Relaxed structures: V5Cu

In V5Cu, every V atom was replaced by Ti or Ta. Each began in the structure of V5Cu, and the atoms and the lattice relaxed within its symmetry.

V5Cu (Cmmm), relaxed in r2SCAN (our DFT code):
{"group": "Cmmm", "cell": {"a": 4.182, "b": 9.061, "c": 4.118}, "sites": [["Cu", "2c", 0, 0.5, 0.5], ["V", "2a", 0, 0, 0], ["V", "4i", 0, 0.3281, 0], ["V", "4j", 0, 0.1662, 0.5]]}

V5Cu (Cmmm), relaxed in PBEsol (our DFT code):
{"group": "Cmmm", "cell": {"a": 4.157, "b": 8.969, "c": 4.1}, "sites": [["Cu", "2c", 0, 0.5, 0.5], ["V", "2a", 0, 0, 0], ["V", "4i", 0, 0.3281, 0], ["V", "4j", 0, 0.1667, 0.5]]}

V5Cu (Cmmm), relaxed in rev-vdW-DF2 (VASP):
{"group": "Cmmm", "cell": {"a": 4.182, "b": 9.015, "c": 4.127}, "sites": [["Cu", "2c", 0, 0.5, 0.5], ["V", "2a", 0, 0, 0], ["V", "4i", 0, 0.3276, 0], ["V", "4j", 0, 0.1671, 0.5]]}

V5Cu (Cmmm), relaxed in r2SCAN+D3(BJ)-ATM (our DFT code):
{"group": "Cmmm", "cell": {"a": 4.158, "b": 9.032, "c": 4.107}, "sites": [["Cu", "2c", 0, 0.5, 0.5], ["V", "2a", 0, 0, 0], ["V", "4i", 0, 0.3285, 0], ["V", "4j", 0, 0.1664, 0.5]]}

V5Cu (Cmmm), relaxed in HSE06 (our DFT code):
{"group": "Cmmm", "cell": {"a": 4.2, "b": 9.03, "c": 4.082}, "sites": [["Cu", "2c", 0, 0.5, 0.5], ["V", "2a", 0, 0, 0], ["V", "4i", 0, 0.3246, 0], ["V", "4j", 0, 0.1657, 0.5]]}

V5Cu (Cmmm), relaxed in HISS (our DFT code):
{"group": "Cmmm", "cell": {"a": 4.209, "b": 9.274, "c": 3.938}, "sites": [["Cu", "2c", 0, 0.5, 0.5], ["V", "2a", 0, 0, 0], ["V", "4i", 0, 0.324, 0], ["V", "4j", 0, 0.1602, 0.5]]}

V5Cu (Cmmm), relaxed in optB88-vdW (CP2K):
{"group": "Cmmm", "cell": {"a": 4.227, "b": 9.04, "c": 4.149}, "sites": [["Cu", "2c", 0, 0.5, 0.5], ["V", "2a", 0, 0, 0], ["V", "4i", 0, 0.3265, 0], ["V", "4j", 0, 0.1674, 0.5]]}

Ti5Cu (Cmmm), relaxed in HISS (our DFT code):
{"group": "Cmmm", "cell": {"a": 4.029, "b": 11.883, "c": 4.068}, "sites": [["Cu", "2c", 0, 0.5, 0.5], ["Ti", "2a", 0, 0, 0], ["Ti", "4i", 0, 0.329, 0], ["Ti", "4j", 0, 0.1649, 0.5]]}

Ti5Cu (Cmmm), relaxed in optB88-vdW (CP2K):
{"group": "Cmmm", "cell": {"a": 4.031, "b": 12.032, "c": 4.017}, "sites": [["Cu", "2c", 0, 0.5, 0.5], ["Ti", "2a", 0, 0, 0], ["Ti", "4i", 0, 0.333, 0], ["Ti", "4j", 0, 0.1644, 0.5]]}

Ta5Cu (Cmmm), relaxed in rev-vdW-DF2 (VASP):
{"group": "Cmmm", "cell": {"a": 4.505, "b": 10.105, "c": 4.504}, "sites": [["Cu", "2c", 0, 0.5, 0.5], ["Ta", "2a", 0, 0, 0], ["Ta", "4i", 0, 0.3359, 0], ["Ta", "4j", 0, 0.1613, 0.5]]}

Ta5Cu (Cmmm), relaxed in r2SCAN+D3(BJ)-ATM (our DFT code):
{"group": "Cmmm", "cell": {"a": 4.466, "b": 10.197, "c": 4.47}, "sites": [["Cu", "2c", 0, 0.5, 0.5], ["Ta", "2a", 0, 0, 0], ["Ta", "4i", 0, 0.3367, 0], ["Ta", "4j", 0, 0.1598, 0.5]]}

Ta5Cu (Cmmm), relaxed in HISS (our DFT code):
{"group": "Cmmm", "cell": {"a": 4.468, "b": 10.342, "c": 4.453}, "sites": [["Cu", "2c", 0, 0.5, 0.5], ["Ta", "2a", 0, 0, 0], ["Ta", "4i", 0, 0.3366, 0], ["Ta", "4j", 0, 0.1587, 0.5]]}

Ta5Cu (Cmmm), relaxed in optB88-vdW (CP2K):
{"group": "Cmmm", "cell": {"a": 4.538, "b": 10.14, "c": 4.521}, "sites": [["Cu", "2c", 0, 0.5, 0.5], ["Ta", "2a", 0, 0, 0], ["Ta", "4i", 0, 0.335, 0], ["Ta", "4j", 0, 0.1614, 0.5]]}

Ti5Cu (Cmmm), held on the lattice of V5Cu, relaxed in r2SCAN (our DFT code):
{"group": "Cmmm", "cell": {"a": 4.182, "b": 9.061, "c": 4.118}, "sites": [["Cu", "2c", 0, 0.5, 0.5], ["Ti", "2a", 0, 0, 0], ["Ti", "4i", 0, 0.3338, 0], ["Ti", "4j", 0, 0.1593, 0.5]]}

Ti5Cu (Cmmm), held on the lattice of V5Cu, relaxed in PBEsol (our DFT code):
{"group": "Cmmm", "cell": {"a": 4.157, "b": 8.969, "c": 4.1}, "sites": [["Cu", "2c", 0, 0.5, 0.5], ["Ti", "2a", 0, 0, 0], ["Ti", "4i", 0, 0.3338, 0], ["Ti", "4j", 0, 0.1601, 0.5]]}

Ti5Cu (Cmmm), held on the lattice of V5Cu, relaxed in HSE06 (our DFT code):
{"group": "Cmmm", "cell": {"a": 4.202, "b": 9.03, "c": 4.079}, "sites": [["Cu", "2c", 0, 0.5, 0.5], ["Ti", "2a", 0, 0, 0], ["Ti", "4i", 0, 0.3306, 0], ["Ti", "4j", 0, 0.1551, 0.5]]}

Ti5Cu (Cmmm), held on the lattice of V5Cu, relaxed in HISS (our DFT code):
{"group": "Cmmm", "cell": {"a": 4.208, "b": 9.276, "c": 3.937}, "sites": [["Cu", "2c", 0, 0.5, 0.5], ["Ti", "2a", 0, 0, 0], ["Ti", "4i", 0, 0.3291, 0], ["Ti", "4j", 0, 0.1545, 0.5]]}

Ti5Cu (Cmmm), held on the lattice of V5Cu, relaxed in optB88-vdW (CP2K):
{"group": "Cmmm", "cell": {"a": 4.227, "b": 9.042, "c": 4.149}, "sites": [["Cu", "2c", 0, 0.5, 0.5], ["Ti", "2a", 0, 0, 0], ["Ti", "4i", 0, 0.3336, 0], ["Ti", "4j", 0, 0.1601, 0.5]]}
